Relaxed structures: AgMgSb

One point defect at a time was put into AgMgSb: Ag vacancy; Mg-on-Ag antisite; Ag-on-Sb antisite. The perfect cell has 24 atoms. Its lattice was held, and the atoms relaxed.

A neutral Ag vacancy in AgMgSb (P4/nmm), 24-atom cell, relaxed in PBE (VASP):
{"group": "I4mm", "cell": {"a": 8.91, "c": 13.791}, "sites": [["Ag", "2a", 0, 0, 0.8539], ["Ag", "4b", 0, 0.5, 0.3553], ["Ag", "8c", 0.248, 0.248, 0.146], ["Mg", "8d", 0, 0.2455, 0.0036], ["Mg", "8d", 0, 0.2516, 0.4947], ["Sb", "2a", 0, 0, 0.155], ["Sb", "2a", 0, 0, 0.6354], ["Sb", "4b", 0, 0.5, 0.1447], ["Sb", "8c", 0.2434, 0.2434, 0.8555]]}

A neutral Mg-on-Ag antisite in AgMgSb (P4/nmm), 24-atom cell, relaxed in PBE (VASP):
{"group": "I4mm", "cell": {"a": 8.91, "c": 13.791}, "sites": [["Ag", "2a", 0, 0, 0.8525], ["Ag", "4b", 0, 0.5, 0.3567], ["Ag", "8c", 0.2487, 0.2487, 0.1471], ["Mg", "2a", 0, 0, 0.335], ["Mg", "8d", 0, 0.2516, 0.5046], ["Mg", "8d", 0, 0.2546, 0.9978], ["Sb", "2a", 0, 0, 0.1313], ["Sb", "2a", 0, 0, 0.6439], ["Sb", "4b", 0, 0.5, 0.1469], ["Sb", "8c", 0.2465, 0.2465, 0.358]]}

A neutral Ag-on-Sb antisite in AgMgSb (P4/nmm), 24-atom cell, relaxed in PBE (VASP):
{"group": "I4mm", "cell": {"a": 8.91, "c": 13.791}, "sites": [["Ag", "2a", 0, 0, 0.1333], ["Ag", "2a", 0, 0, 0.3525], ["Ag", "2a", 0, 0, 0.8555], ["Ag", "4b", 0, 0.5, 0.359], ["Ag", "8c", 0.2389, 0.2389, 0.1446], ["Mg", "8d", 0, 0.2479, 0.9975], ["Mg", "8d", 0, 0.2489, 0.5047], ["Sb", "2a", 0, 0, 0.6455], ["Sb", "4b", 0, 0.5, 0.1474], ["Sb", "8c", 0.243, 0.243, 0.3533]]}
